Relaxed structures: Mo10Si5P

In Mo10Si5P, one Si atom in 15 (next to 8 Mo and 2 P) was replaced by As or Sb. All runs used one cell of 48 atoms, in which the atoms and the lattice relaxed.

Mo10Si5P (I422), relaxed in r2SCAN:
{"group": "I422", "cell": {"a": 9.617, "c": 4.885}, "sites": [["Mo", "4c", 0, 0.5, 0], ["Mo", "16k", 0.0764, 0.2223, 0.2522], ["P", "2b", 0, 0, 0.5], ["Si", "2a", 0, 0, 0], ["Si", "8j", 0.1672, 0.3328, 0.75]]}

Mo10Si5P (I422), relaxed in PBEsol:
{"group": "I422", "cell": {"a": 9.577, "c": 4.863}, "sites": [["Mo", "4c", 0, 0.5, 0], ["Mo", "16k", 0.0761, 0.2224, 0.2524], ["P", "2b", 0, 0, 0.5], ["Si", "2a", 0, 0, 0], ["Si", "8j", 0.1674, 0.3326, 0.75]]}

Mo10Si5P (I422), relaxed in HSE06:
{"group": "I422", "cell": {"a": 9.571, "c": 4.863}, "sites": [["Mo", "4c", 0, 0.5, 0], ["Mo", "16k", 0.0764, 0.2226, 0.2525], ["P", "2b", 0, 0, 0.5], ["Si", "2a", 0, 0, 0], ["Si", "8j", 0.1672, 0.3328, 0.75]]}

As substituting for Si (next to 8 Mo and 2 P) in Mo10Si5P (I422), 1 in 15, relaxed in r2SCAN:
{"group": "I422", "cell": {"a": 9.622, "c": 14.705}, "sites": [["As", "2a", 0, 0, 0], ["Mo", "4c", 0, 0.5, 0], ["Mo", "8f", 0, 0.5, 0.1668], ["Mo", "16k", 0.0762, 0.2227, 0.75], ["Mo", "16k", 0.0765, 0.2226, 0.4177], ["Mo", "16k", 0.0768, 0.2236, 0.0853], ["P", "2b", 0, 0, 0.5], ["P", "4e", 0, 0, 0.1737], ["Si", "4e", 0, 0, 0.3352], ["Si", "8j", 0.1672, 0.3328, 0.25], ["Si", "16k", 0.167, 0.333, 0.5834]]}

As substituting for Si (next to 8 Mo and 2 P) in Mo10Si5P (I422), 1 in 15, relaxed in PBEsol:
{"group": "I422", "cell": {"a": 9.581, "c": 14.636}, "sites": [["As", "2a", 0, 0, 0], ["Mo", "4c", 0, 0.5, 0], ["Mo", "8f", 0, 0.5, 0.1668], ["Mo", "16k", 0.076, 0.2228, 0.7501], ["Mo", "16k", 0.0761, 0.2227, 0.4178], ["Mo", "16k", 0.0764, 0.2235, 0.0852], ["P", "2b", 0, 0, 0.5], ["P", "4e", 0, 0, 0.1731], ["Si", "4e", 0, 0, 0.3351], ["Si", "8j", 0.1675, 0.3325, 0.25], ["Si", "16k", 0.1672, 0.3327, 0.5834]]}

As substituting for Si (next to 8 Mo and 2 P) in Mo10Si5P (I422), 1 in 15, relaxed in HSE06:
{"group": "I422", "cell": {"a": 9.576, "c": 14.63}, "sites": [["As", "2a", 0, 0, 0], ["Mo", "4c", 0, 0.5, 0], ["Mo", "8f", 0, 0.5, 0.1669], ["Mo", "16k", 0.0761, 0.2229, 0.7503], ["Mo", "16k", 0.0763, 0.2228, 0.4177], ["Mo", "16k", 0.0767, 0.2237, 0.0851], ["P", "2b", 0, 0, 0.5], ["P", "4e", 0, 0, 0.1733], ["Si", "4e", 0, 0, 0.3351], ["Si", "8j", 0.1674, 0.3326, 0.25], ["Si", "16k", 0.167, 0.3329, 0.5834]]}

Sb substituting for Si (next to 8 Mo and 2 P) in Mo10Si5P (I422), 1 in 15, relaxed in r2SCAN:
{"group": "I422", "cell": {"a": 9.655, "c": 14.775}, "sites": [["Mo", "4c", 0, 0.5, 0], ["Mo", "8f", 0, 0.5, 0.167], ["Mo", "16k", 0.0747, 0.2221, 0.4178], ["Mo", "16k", 0.0769, 0.2231, 0.7495], ["Mo", "16k", 0.08, 0.2298, 0.088], ["P", "2b", 0, 0, 0.5], ["P", "4e", 0, 0, 0.1768], ["Sb", "2a", 0, 0, 0], ["Si", "4e", 0, 0, 0.3358], ["Si", "8j", 0.1667, 0.3333, 0.25], ["Si", "16k", 0.1666, 0.3331, 0.9164]]}

Sb substituting for Si (next to 8 Mo and 2 P) in Mo10Si5P (I422), 1 in 15, relaxed in PBEsol:
{"group": "I422", "cell": {"a": 9.609, "c": 14.714}, "sites": [["Mo", "4c", 0, 0.5, 0], ["Mo", "8f", 0, 0.5, 0.167], ["Mo", "16k", 0.0747, 0.2223, 0.4179], ["Mo", "16k", 0.0767, 0.2232, 0.7494], ["Mo", "16k", 0.0792, 0.2296, 0.0883], ["P", "2b", 0, 0, 0.5], ["P", "4e", 0, 0, 0.1764], ["Sb", "2a", 0, 0, 0], ["Si", "4e", 0, 0, 0.3358], ["Si", "8j", 0.1669, 0.3331, 0.25], ["Si", "16k", 0.167, 0.3328, 0.9166]]}

Sb substituting for Si (next to 8 Mo and 2 P) in Mo10Si5P (I422), 1 in 15, relaxed in HSE06:
{"group": "I422", "cell": {"a": 9.607, "c": 14.703}, "sites": [["Mo", "4c", 0, 0.5, 0], ["Mo", "8f", 0, 0.5, 0.167], ["Mo", "16k", 0.0743, 0.2225, 0.4178], ["Mo", "16k", 0.0769, 0.2234, 0.7496], ["Mo", "16k", 0.0802, 0.2296, 0.0879], ["P", "2b", 0, 0, 0.5], ["P", "4e", 0, 0, 0.1764], ["Sb", "2a", 0, 0, 0], ["Si", "4e", 0, 0, 0.3356], ["Si", "8j", 0.1668, 0.3332, 0.25], ["Si", "16k", 0.1665, 0.3328, 0.9165]]}
